Relaxed structures: FeVO4

In FeVO4, one O atom in 16 (next to 1 V) was replaced by F, Cl or As. All runs used one cell of 24 atoms, in which the atoms and the lattice relaxed.

FeVO4 (Imma), spin-polarized, relaxed in r2SCAN:
{"group": "Imma", "cell": {"a": 6.0, "b": 6.121, "c": 6.743}, "sites": [["Fe", "4c", 0.25, 0.25, 0.25], ["O", "8h", 0, 0.0407, 0.2287], ["O", "8i", 0.2234, 0.25, 0.5528], ["V", "4e", 0, 0.25, 0.7043]]}

FeVO4 (started in Imma), spin-polarized, relaxed in HISS:
{"group": "C2/m", "cell": {"a": 9.133, "b": 6.005, "c": 6.062, "beta": 131.57}, "sites": [["Fe", "2a", 0, 0, 0], ["Fe", "2c", 0, 0, 0.5], ["O", "4i", 0.2001, 0.5, 0.2342], ["O", "4i", 0.2002, 0.5, 0.6661], ["O", "8j", 0.0215, 0.2123, 0.7718], ["V", "4i", 0.055, 0.5, 0.305]]}

FeVO4 (Imma), spin-polarized, relaxed in HSE06:
{"group": "Imma", "cell": {"a": 5.982, "b": 6.135, "c": 6.954}, "sites": [["Fe", "4a", 0, 0, 0], ["O", "8h", 0, 0.0359, 0.2937], ["O", "8i", 0.214, 0.25, 0.979], ["V", "4e", 0, 0.25, 0.437]]}

F substituting for O (next to 1 V) in FeVO4 (Imma), 1 in 16, spin-polarized, relaxed in r2SCAN:
24
Lattice="5.9464 0 0.0244 0 6.1777 0 0.0275 0 6.7127" pbc="T T T"
O 1.621 4.633 0.369
O 4.328 4.633 0.353
V 2.989 4.633 1.379
Fe 1.492 1.544 1.538
O 0.007 0.257 1.565
O 0.007 2.831 1.565
O 2.967 0.25 1.798
O 2.967 2.839 1.798
Fe 4.46 1.544 1.87
V 0.029 4.633 1.966
O 1.362 4.633 2.993
O 4.601 4.633 2.989
F 1.387 1.544 3.7
O 4.494 1.544 3.816
O 3.007 3.352 4.927
O 3.007 5.914 4.927
V 5.848 1.544 5.025
Fe 1.533 4.633 5.038
Fe 4.489 4.633 5.015
O 0.036 3.352 5.116
O 0.036 5.914 5.116
V 3.094 1.544 5.276
O 1.644 1.544 6.267
O 4.391 1.544 6.391

F substituting for O (next to 1 V) in FeVO4 (Imma), 1 in 16, spin-polarized, relaxed in PBEsol:
24
Lattice="5.8276 0 0.0033 0 6.1855 0 0.0034 0 6.6437" pbc="T T T"
O 4.273 4.639 0.347
O 1.563 4.639 0.36
V 2.93 4.639 1.402
Fe 1.463 1.546 1.511
O 0.004 0.279 1.563
O 0.004 2.814 1.563
Fe 4.372 1.546 1.749
O 2.91 0.278 1.772
O 2.91 2.815 1.772
V 0.02 4.639 1.909
O 4.475 4.639 2.945
O 1.366 4.639 2.955
F 1.377 1.546 3.714
O 4.446 1.546 3.736
O 2.933 3.361 4.868
O 2.933 5.918 4.868
V 5.651 1.546 4.985
Fe 1.484 4.639 4.977
Fe 4.391 4.639 4.954
O 0.016 3.362 5.066
O 0.016 5.917 5.066
V 2.931 1.546 5.16
O 1.538 1.546 6.227
O 4.31 1.546 6.287

F substituting for O (next to 1 V) in FeVO4 (Imma), 1 in 16, spin-polarized, relaxed in HISS:
24
Lattice="5.9824 0 0.0316 0 6.0869 0 0.0355 0 6.7798" pbc="T T T"
O 4.289 4.565 0.315
O 1.654 4.565 0.418
V 3.048 4.565 1.355
O 0.015 0.244 1.577
Fe 1.513 1.522 1.555
O 0.015 2.8 1.577
O 3.004 0.236 1.817
O 3.004 2.807 1.817
Fe 4.501 1.522 1.963
V 0.073 4.565 2.026
O 4.658 4.565 2.987
O 1.313 4.565 3.063
F 1.362 1.522 3.703
O 4.535 1.522 3.889
V 5.922 1.522 5.041
O 3.013 3.291 4.97
Fe 4.509 4.565 4.997
O 3.013 5.839 4.97
O 0.039 3.3 5.186
Fe 1.535 4.565 5.165
O 0.039 5.831 5.186
V 3.114 1.522 5.367
O 1.696 1.522 6.325
O 4.388 1.522 6.406

Cl substituting for O (next to 1 V) in FeVO4 (Imma), 1 in 16, spin-polarized, relaxed in r2SCAN:
24
Lattice="6.0397 0 0.002 0 6.1268 0 0.002 0 7.0114" pbc="T T T"
O 1.682 4.595 0.346
O 4.376 4.595 0.305
V 3.059 4.595 1.318
Fe 1.508 1.532 1.394
O 6.029 0.236 1.606
O 6.029 2.828 1.606
O 3.053 0.245 1.787
O 3.053 2.818 1.787
Fe 4.532 1.532 1.985
V 0.018 4.595 2.136
O 4.699 4.595 3.139
O 1.32 4.595 3.181
Cl 1.454 1.532 3.743
O 4.52 1.532 4.042
O 3.05 3.344 5.206
Fe 4.544 4.595 5.22
O 3.05 5.846 5.206
V 5.793 1.532 5.313
Fe 1.53 4.595 5.291
O 6.039 3.331 5.403
O 6.039 5.859 5.403
V 3.131 1.532 5.544
O 1.643 1.532 6.516
O 4.432 1.532 6.688

Cl substituting for O (next to 1 V) in FeVO4 (Imma), 1 in 16, spin-polarized, relaxed in PBEsol:
24
Lattice="5.9224 0 -0.0181 0 6.1507 0 -0.0213 0 6.9159" pbc="T T T"
O 4.321 4.613 0.335
O 1.621 4.613 0.366
Fe 1.484 1.538 1.36
V 2.994 4.613 1.363
O 5.909 0.255 1.564
O 5.909 2.82 1.564
O 2.993 0.276 1.75
O 2.993 2.799 1.75
Fe 4.453 1.538 1.856
V 0.008 4.613 2.055
O 1.326 4.613 3.108
O 4.566 4.613 3.055
Cl 1.414 1.538 3.682
O 4.464 1.538 3.979
O 2.981 3.363 5.138
O 2.981 5.863 5.138
Fe 1.476 4.613 5.209
Fe 4.441 4.613 5.153
V 5.646 1.538 5.28
O 5.891 3.358 5.31
O 5.891 5.868 5.31
V 3.018 1.538 5.412
O 1.516 1.538 6.407
O 4.364 1.538 6.596

Cl substituting for O (next to 1 V) in FeVO4 (Imma), 1 in 16, spin-polarized, relaxed in HISS:
24
Lattice="6.0691 0 0.0146 0 6.0244 0 0.0166 0 7.1676" pbc="T T T"
O 1.729 4.518 0.329
O 4.352 4.518 0.262
V 3.083 4.518 1.262
Fe 1.519 1.506 1.442
O 6.055 0.222 1.698
O 6.055 2.79 1.698
O 3.078 0.225 1.814
O 3.078 2.787 1.814
Fe 4.556 1.506 2.19
V 0.029 4.518 2.276
O 1.293 4.518 3.287
O 4.771 4.518 3.261
Cl 1.5 1.506 3.821
O 4.557 1.506 4.134
O 3.059 3.277 5.314
Fe 4.57 4.518 5.337
O 3.059 5.76 5.314
V 5.867 1.506 5.365
Fe 1.544 4.518 5.428
O 0.024 3.268 5.519
O 0.024 5.768 5.519
V 3.109 1.506 5.711
O 1.7 1.506 6.685
O 4.418 1.506 6.705

Cl substituting for O (next to 1 V) in FeVO4 (Imma), 1 in 16, spin-polarized, relaxed in HSE06:
24
Lattice="6.1345 0 0.0292 0 5.9947 0 0.0336 0 7.3719" pbc="T T T"
O 4.399 4.496 0.203
O 1.769 4.496 0.255
V 3.111 4.496 1.203
Fe 1.546 1.499 1.527
O 6.132 0.202 1.808
O 6.132 2.795 1.808
O 3.12 0.203 1.85
O 3.12 2.795 1.85
Fe 4.614 1.499 2.273
V 0.03 4.496 2.455
O 1.317 4.496 3.457
O 4.851 4.496 3.471
Cl 1.536 1.499 3.945
O 4.633 1.499 4.185
V 5.881 1.499 5.453
O 3.094 3.256 5.46
Fe 4.626 4.496 5.531
O 3.094 5.736 5.46
Fe 1.569 4.496 5.554
O 0.037 3.241 5.671
O 0.037 5.751 5.671
V 3.106 1.499 5.916
O 4.483 1.499 6.841
O 1.781 1.499 6.967

As substituting for O (next to 1 V) in FeVO4 (Imma), 1 in 16, spin-polarized, relaxed in PBEsol:
24
Lattice="5.7709 0.0317 -0.0004 0.0334 6.3409 -0.0757 -0.0021 -0.0841 6.6035" pbc="T T T"
Fe 1.491 0.045 0.138
O 1.416 4.554 0.361
O 4.324 4.709 0.523
O 0.169 0.336 1.54
O 2.752 0.425 1.527
V 2.765 4.83 1.513
Fe 4.376 1.596 1.814
O 0.118 2.849 1.95
O 2.818 2.882 1.91
V 5.656 4.82 1.88
As 1.506 1.809 2.512
O 1.487 4.929 2.897
O 4.387 4.985 3.012
O 4.334 1.397 3.802
O 2.929 3.412 4.848
O 5.739 3.442 4.846
Fe 1.447 4.613 4.764
Fe 4.345 4.805 5.074
V 3.05 1.672 5.177
V 5.582 1.683 5.159
O 2.82 6.091 5.238
O 0.161 6.102 5.26
O 1.429 1.712 6.095
O 4.332 1.761 6.439
